Relaxed structures: In4AlP5

Films of In4AlP5 with (11-20) faces were cut to different thicknesses. Each has the bulk's composition, and bare surfaces. Indices refer to the conventional cell of the ordered crystal (R3m). On the cubic axes of the simpler crystal in which Al and In aren't told apart, (11-20) is of the type {110}. The in-plane lattice was held at the bulk's, and all atoms relaxed.

In4AlP5 (R3m), relaxed in PBEsol (VASP):
{"group": "R3m", "cell": {"a": 4.098, "c": 50.222}, "sites": [["Al", "3a", 0, 0, 0.6], ["In", "3a", 0, 0, 0.2023], ["In", "3a", 0, 0, 0.3993], ["In", "3a", 0, 0, 0.8008], ["In", "3a", 0, 0, 0.9979], ["P", "3a", 0, 0, 0.0484], ["P", "3a", 0, 0, 0.2533], ["P", "3a", 0, 0, 0.4498], ["P", "3a", 0, 0, 0.6469], ["P", "3a", 0, 0, 0.8513]]}

The (11-20) surface of In4AlP5 (R3m), 4.1 Å film, relaxed in PBEsol (VASP):
20
Lattice="16.9064 -0.0002 0 -0.9935 7.0289 0 0 0 15.0492" pbc="T T F"
P 15.661 1.118 6.248
P 8.817 2.679 6.219
P 1.793 3.986 6.214
P 4.807 6.85 6.215
P 11.924 5.494 6.472
In 6.61 1.987 7.209
In -0.421 3.296 7.186
In 2.596 6.156 7.2
Al 13.638 0.551 7.251
In 9.663 4.784 7.294
In 10.16 1.269 7.756
In 3.093 2.642 7.849
Al 13.142 4.065 7.798
In 6.113 5.502 7.84
In -0.917 6.81 7.863
P 12.421 1.979 8.577
P 2.29 0.471 8.835
P 5.304 3.336 8.834
P 15.164 4.632 8.801
P 8.321 6.194 8.83

The (11-20) surface of In4AlP5 (R3m), 6.1 Å film, relaxed in PBEsol (VASP):
30
Lattice="16.9064 -0.0002 0 -0.9935 7.0289 0 0 0 17.0984" pbc="T T F"
P 15.755 0.978 6.25
P 9.041 2.458 6.237
P 1.954 3.81 6.225
P 4.97 6.665 6.229
P 12.096 5.35 6.46
In 6.638 1.983 6.814
In -0.441 3.319 6.803
In 2.575 6.172 6.808
In 9.68 4.8 6.855
Al 13.602 0.545 7.002
In 16.625 0.132 8.549
P 2.266 0.475 8.549
In 9.884 1.612 8.549
P 12.453 1.958 8.549
In 2.767 2.988 8.549
P 5.325 3.312 8.549
Al 12.816 4.405 8.549
P 15.182 4.65 8.549
In 5.781 5.833 8.549
P 8.331 6.146 8.549
Al 13.602 0.545 10.096
In 9.68 4.8 10.243
In 6.638 1.983 10.284
In -0.441 3.319 10.296
In 2.575 6.172 10.29
P 12.096 5.35 10.638
P 15.755 0.978 10.849
P 9.041 2.458 10.861
P 1.954 3.81 10.873
P 4.97 6.665 10.869

The (11-20) surface of In4AlP5 (R3m), 8.2 Å film, relaxed in PBEsol (VASP):
40
Lattice="16.9064 -0.0002 0 -0.9935 7.0289 0 0 0 19.1476" pbc="T T F"
P 15.738 0.984 6.223
P 9.038 2.474 6.193
P 1.917 3.821 6.179
P 4.992 6.661 6.184
P 12.098 5.351 6.528
In 6.685 1.934 6.916
In -0.427 3.277 6.923
In 2.64 6.119 6.9
In 9.712 4.746 7.009
Al 13.655 0.515 7.146
In 16.738 0.051 8.377
In 9.949 1.538 8.388
In 2.833 2.906 8.378
In 5.866 5.746 8.401
Al 12.863 4.337 8.519
P 2.343 0.419 8.595
P 12.483 1.918 8.628
P 5.357 3.26 8.589
P 15.215 4.61 8.632
P 8.383 6.104 8.635
P 15.711 1.096 10.516
P 8.88 2.59 10.513
P 11.986 5.433 10.519
Al 13.36 0.823 10.629
P 1.846 3.933 10.552
P 4.86 6.775 10.559
In 6.363 2.232 10.747
In 16.242 3.566 10.77
In 9.453 5.053 10.759
In 2.337 6.42 10.77
Al 13.158 4.03 12.002
In 10.209 1.232 12.138
In 3.137 2.604 12.247
In 6.188 5.448 12.231
In -0.924 6.791 12.224
P 12.594 1.837 12.62
P 15.242 4.498 12.925
P 2.414 0.307 12.969
P 5.489 3.146 12.963
P 8.541 5.988 12.955
